Relaxed structures: CdIn2GeO6

In CdIn2GeO6, every Ge atom was replaced by Si or Hf. Each began in the structure of CdIn2GeO6, and the atoms and the lattice relaxed within its symmetry.

CdIn2GeO6 (R3), relaxed in r2SCAN (our DFT code):
{"group": "R3", "cell": {"a": 5.387, "c": 14.315}, "sites": [["Cd", "3a", 0, 0, 0.9987], ["Ge", "3a", 0, 0, 0.4766], ["In", "3a", 0, 0, 0.2683], ["In", "3a", 0, 0, 0.7799], ["O", "9b", 0.0135, 0.7333, 0.3874], ["O", "9b", 0.0149, 0.3723, 0.2085]]}

CdIn2GeO6 (R3), relaxed in rMS-RPBEl (VASP):
{"group": "R3", "cell": {"a": 5.443, "c": 14.553}, "sites": [["Cd", "3a", 0, 0, 0.9995], ["Ge", "3a", 0, 0, 0.524], ["In", "3a", 0, 0, 0.2183], ["In", "3a", 0, 0, 0.7311], ["O", "9b", 0.0381, 0.3491, 0.1257], ["O", "9b", 0.0684, 0.683, 0.2797]]}

CdIn2SiO6 (R3), relaxed in r2SCAN (our DFT code):
{"group": "R3", "cell": {"a": 5.308, "c": 14.074}, "sites": [["Cd", "3a", 0, 0, 0.9982], ["In", "3a", 0, 0, 0.2654], ["In", "3a", 0, 0, 0.7796], ["O", "9b", 0.0078, 0.7378, 0.3907], ["O", "9b", 0.0223, 0.3015, 0.5405], ["Si", "3a", 0, 0, 0.4744]]}

CdIn2SiO6 (R3), relaxed in PBEsol (our DFT code):
{"group": "R3", "cell": {"a": 5.311, "c": 14.054}, "sites": [["Cd", "3a", 0, 0, 0.0012], ["In", "3a", 0, 0, 0.2205], ["In", "3a", 0, 0, 0.7354], ["O", "9b", 0.0544, 0.3642, 0.1258], ["O", "9b", 0.0706, 0.6739, 0.2763], ["Si", "3a", 0, 0, 0.5256]]}

CdIn2SiO6 (R3), relaxed in rMS-RPBEl (VASP):
{"group": "R3", "cell": {"a": 5.365, "c": 14.298}, "sites": [["Cd", "3a", 0, 0, 0.0005], ["In", "3a", 0, 0, 0.2657], ["In", "3a", 0, 0, 0.7819], ["O", "9b", 0.0111, 0.74, 0.3904], ["O", "9b", 0.0202, 0.2999, 0.5395], ["Si", "3a", 0, 0, 0.4735]]}

CdIn2HfO6 (R3), relaxed in PBEsol (our DFT code):
{"group": "R3", "cell": {"a": 5.52, "c": 14.642}, "sites": [["Cd", "3a", 0, 0, 0.0035], ["Hf", "3a", 0, 0, 0.5151], ["In", "3a", 0, 0, 0.2235], ["In", "3a", 0, 0, 0.727], ["O", "9b", 0.0096, 0.3186, 0.1233], ["O", "9b", 0.06, 0.6845, 0.2834]]}

CdIn2HfO6 (R3), relaxed in rMS-RPBEl (VASP):
{"group": "R3", "cell": {"a": 5.573, "c": 14.864}, "sites": [["Cd", "3a", 0, 0, 0.9974], ["Hf", "3a", 0, 0, 0.4837], ["In", "3a", 0, 0, 0.2735], ["In", "3a", 0, 0, 0.778], ["O", "9b", 0.0204, 0.7292, 0.3837], ["O", "9b", 0.0217, 0.3437, 0.5425]]}

CdIn2HfO6 (R3), held on the lattice of CdIn2GeO6, relaxed in r2SCAN (our DFT code):
{"group": "R3", "cell": {"a": 5.386, "c": 14.315}, "sites": [["Cd", "3a", 0, 0, 0.0028], ["Hf", "3a", 0, 0, 0.514], ["In", "3a", 0, 0, 0.2238], ["In", "3a", 0, 0, 0.7273], ["O", "9b", 0.0076, 0.314, 0.1226], ["O", "9b", 0.0603, 0.6864, 0.2844]]}

CdIn2HfO6 (R3), held on the lattice of CdIn2GeO6, relaxed in PBEsol (our DFT code):
{"group": "R3", "cell": {"a": 5.392, "c": 14.295}, "sites": [["Cd", "3a", 0, 0, 0.0028], ["Hf", "3a", 0, 0, 0.5137], ["In", "3a", 0, 0, 0.2246], ["In", "3a", 0, 0, 0.7279], ["O", "9b", 0.0086, 0.3137, 0.1224], ["O", "9b", 0.0597, 0.6843, 0.2843]]}

CdIn2HfO6 (R3), held on the lattice of CdIn2GeO6, relaxed in rMS-RPBEl (VASP):
{"group": "R3", "cell": {"a": 5.443, "c": 14.555}, "sites": [["Cd", "3a", 0, 0, 0.003], ["Hf", "3a", 0, 0, 0.5152], ["In", "3a", 0, 0, 0.223], ["In", "3a", 0, 0, 0.7271], ["O", "9b", 0.0103, 0.3185, 0.1231], ["O", "9b", 0.0615, 0.6864, 0.2837]]}
